Monoclinic Gd3CoAu from first principles

The starting structure is that of Gd3CoNi (C2/m), with Ni replaced by Au.

VASP relaxed the atoms and the lattice in PBE+U, with PBE PAW potentials (Co, Gd, Au), a 520 eV cutoff, Gaussian smearing of 0.1 eV, U = 6 eV on Gd f and 7×7×3 k-points along the computed cell's own vectors. The spins are collinear and spin–orbit coupling is left out, so no moment has an orbital part. An atom's moment is the part within a sphere round it, so the atoms' moments needn't add up to the cell's. In a test, such moments on V to Ni lay typically 0.2 to 0.4 μB from measured ordered moments.

Computing times, on virtual CPUs of a shared server
Method | k-points | Work | Runs | Total CPU time
PBE+U (VASP) | 7×7×3 | 1 cell of 10 atoms, relaxed | 6 | 40 h
A total includes any relaxation, mostly from another method's geometry, and further runs for band edges, spin states, other properties or references, whose cells and meshes can differ.

The PBE+U formation energy is against the pure elements, each relaxed by the same method, and has no fitted corrections. In a test on known compounds, such values lay typically 0.05 eV per atom from measured enthalpies, and over 0.18 in one case of ten. It doesn't show whether the crystal is stable against other compounds.

The crystal is monoclinic (C2/m). Its 10-atom cell in JSON:
{"lattice_angstrom": [[0.0, -3.7423, 0.0], [-7.0792, 1.8711, -0.1522], [3.0903, 0.0, -9.4446]], "species": ["Co", "Co", "Gd", "Gd", "Gd", "Gd", "Gd", "Gd", "Au", "Au"], "fractional": [[0.7543, 0.5085, 0.7774], [0.2457, 0.4915, 0.2226], [0.6452, 0.2904, 0.0067], [0.3548, 0.7096, 0.9933], [0.6544, 0.3088, 0.3767], [0.3456, 0.6912, 0.6233], [0.8903, 0.7805, 0.3264], [0.1097, 0.2195, 0.6736], [0.9666, 0.9331, 0.8449], [0.0334, 0.0669, 0.1551]]}

Spin moments in μB, in the same order of atoms:
PBE+U: −0.60 −0.60 7.01 7.01 7.09 7.09 7.07 7.07 0.01 0.01

Property | Method and value
Net spin moment of the 10-atom cell | PBE+U gives 44.86 μB
Formation energy | PBE+U gives −0.384 eV/atom
Volume | PBE+U gives 25.20 Å³ per atom

In PBE+U the state given has antiparallel spins that don't cancel, and no gap or one of under 0.1 eV. Its spins started with sizes of 2.5 μB on Co and 7 μB on Gd. The crystal was first relaxed from a start with the spin of Gd opposed to those of the 3d metals, and one other pattern of signs was then tried at that geometry. That ended with much the same moments as the first. An order that wasn't tried may lie lower. The relaxation kept the symmetry of the atoms and their starting spins. Any distortions of under 0.02 Å were then averaged out.